Relaxed structures: Zr3TiN2

Films of Zr3TiN2 with (010) faces were cut to different thicknesses. Each has the bulk's composition, and bare surfaces. Indices refer to the conventional cell of the ordered crystal (Amm2). The in-plane lattice was held at the bulk's, and all atoms relaxed.

The (010) surface of Zr3TiN2 (Amm2), 3.8 Å film, relaxed in PBE (VASP):
6
Lattice="7.3525 0 0 0 3.2427 0 0 0 16.1629" pbc="T T F"
Zr 7.289 0 6.652
N 3.802 0 8.081
Zr 2.275 1.621 8.081
Ti 5.133 1.621 8.081
N 7.299 1.621 8.081
Zr 7.289 0 9.511

The (010) surface of Zr3TiN2 (Amm2), 7.7 Å film, relaxed in PBE (VASP):
12
Lattice="7.3525 0 0 0 3.2427 0 0 0 20.0028" pbc="T T F"
Zr 7.248 0 6.694
N 3.805 0 8.001
Zr 2.235 1.621 7.96
Ti 5.144 1.621 8.123
N 7.291 1.621 8.149
Zr 0.011 0 9.68
Zr 3.688 0 10.322
Ti 1.467 1.621 11.88
N 3.615 1.621 11.853
N 0.128 0 12.002
Zr 5.912 1.621 12.043
Zr 3.572 0 13.309

The (010) surface of Zr3TiN2 (Amm2), 11.5 Å film, relaxed in PBE (VASP):
18
Lattice="7.3525 0 0 0 3.2427 0 0 0 23.8427" pbc="T T F"
Zr 7.226 0 6.67
Zr 2.259 1.621 7.925
N 3.836 0 8.017
N 7.314 1.621 8.122
Ti 5.15 1.621 8.228
Zr 0.067 0 9.663
Zr 3.599 0 10.346
N 0.079 0 11.921
Ti 1.459 1.621 11.921
N 3.56 1.621 11.921
Zr 5.847 1.621 11.921
Zr 3.599 0 13.497
Zr 0.067 0 14.179
Ti 5.15 1.621 15.615
N 7.314 1.621 15.721
N 3.836 0 15.826
Zr 2.259 1.621 15.918
Zr 7.226 0 17.173

The (010) surface of Zr3TiN2 (Amm2), 15.4 Å film, relaxed in PBE (VASP):
24
Lattice="7.3525 0 0 0 3.2427 0 0 0 27.6826" pbc="T T F"
Zr 7.228 0 6.675
Zr 2.287 1.621 7.887
N 3.87 0 8.015
N 7.346 1.621 8.125
Ti 5.173 1.621 8.268
Zr 0.116 0 9.669
Zr 3.559 0 10.342
N 0.074 0 11.924
N 3.551 1.621 11.917
Zr 5.836 1.621 11.879
Ti 1.441 1.621 12.001
Zr 3.634 0 13.494
Zr 7.311 0 14.189
Ti 5.117 1.621 15.681
N 3.75 0 15.758
Zr 2.16 1.621 15.803
N 7.228 1.621 15.766
Zr 7.235 0 17.34
Zr 3.792 0 18.014
Ti 1.496 1.621 19.415
N 3.669 1.621 19.558
N 0.194 0 19.668
Zr 5.963 1.621 19.796
Zr 3.552 0 21.008
